Relaxed structures: GeSiC3

In GeSiC3, a fraction x of the Si atoms was replaced by Sn. Every composition used one cell of 10 atoms with 2 of these sites, and the atoms and the lattice relaxed.

Ge2SnSiC6 (Cm), relaxed in PBEsol (VASP):
{"group": "Cm", "cell": {"a": 17.255, "b": 2.762, "c": 4.716, "beta": 103.2}, "sites": [["C", "2a", 0.1242, 0, 0.1942], ["C", "2a", 0.1247, 0.5, 0.3718], ["C", "2a", 0.1824, 0.5, 0.6643], ["C", "2a", 0.2975, 0, 0.1725], ["C", "2a", 0.3751, 0, 0.0898], ["C", "2a", 0.3931, 0.5, 0.9509], ["Ge", "2a", 0.0002, 0.5, 0.4278], ["Ge", "2a", 0.0088, 0, 0.9077], ["Si", "2a", 0.1938, 0, 0.9283], ["Sn", "2a", 0.3002, 0.5, 0.5428]]}

GeSnC3 (Imm2), unstable to distortion according to a learned potential, relaxed in PBEsol (VASP) (doubtful: it relaxed to a cell whose proportions differ from the given one's by over 8%):
{"group": "Imm2", "cell": {"a": 2.99, "b": 16.577, "c": 4.838}, "sites": [["C", "4d", 0, 0.1039, 0.0687], ["C", "4d", 0, 0.3153, 0.9216], ["C", "4d", 0, 0.3875, 0.7422], ["Ge", "2a", 0, 0, 0.8637], ["Ge", "2b", 0, 0.5, 0.9527], ["Sn", "4d", 0, 0.1951, 0.7343]]}
